SrLa2P (R3m)

The starting structure is a calculated one from the Alexandria database (agm005124973).

Our DFT code relaxed the cell in r2SCAN, with our DFT code's soft PAW datasets, plane waves to 500 eV, Gaussian smearing of 0.1 eV. That geometry also served for the hybrid HSE06 (our DFT code). A copy was also relaxed with PBEsol (our DFT code) and the machine-learned potential MACE-MPA-0.

Computing times, on virtual CPUs of a shared AMD EPYC server
Method | k-points | One run
r2SCAN (our DFT code) | 11×11×11 | 2.2 min on 1 CPU
r2SCAN (VASP) | 11×11×11 | not given
PBEsol (our DFT code) | 11×11×11 | 71 s on 1 CPU
r2SCAN+rVV10+SOC (our DFT code) | 11×11×11 | 4.2 min on 2 CPUs
r2SCAN-L (VASP) | 11×11×11 | not given
HSE06 (our DFT code) | 10×10×10 | 3.5 min on 12 CPUs
HISS (our DFT code) | 10×10×10 | 3.6 min on 12 CPUs
MACE-MPA-0 | n/a | under 1 s on 1 CPU
One run is the wall time to compute the 4-atom cell from scratch, at fixed geometry with those k-points, plus any analysis of its bands, orbitals and charges, which differs between methods.

The formation energy's elemental references include orthorhombic P. The Fermi velocity is from interpolated bands, which at times puts it 10 to 20% too low. HSE06 tends to make a metal's bands too wide and its moments too large, so a GGA is often nearer to measurement. The density of states is a broadened average over interpolated bands, and can be 20% or more from the value at the Fermi level itself.

{"space_group": "R3m (No. 160, hexagonal axes)", "abc_angstrom": [4.175, 4.175, 32.028], "angles": [90, 90, 120], "sites": [["P", "3a", 0, 0, 0.166], ["Sr", "3a", 0, 0, 0.0001], ["La", "3a", 0, 0, 0.7821], ["La", "3a", 0, 0, 0.5505]]}

Property | r2SCAN | HSE06 | PBEsol | MACE-MPA-0
Formation energy (eV/atom) | −0.830 | n/a | −0.706 | −0.725
Volume per atom (Å³) | 40.29 | n/a | 37.51 | 38.77
Bulk modulus (GPa) | n/a | n/a | n/a | 28
Density of states at E_F (states/eV per atom) | 1.36 | 1.12 | 1.33 | n/a
Highest phonon at Γ (cm⁻¹) | n/a | n/a | 277 | 254
Mean Fermi velocity (10⁵ m/s) | 2.0 | 2.3 | 1.9 | n/a

It has no band gap in r2SCAN. It has none in HSE06 or HISS either.

At 0 K, PBEsol finds no imaginary vibration at the zone centre.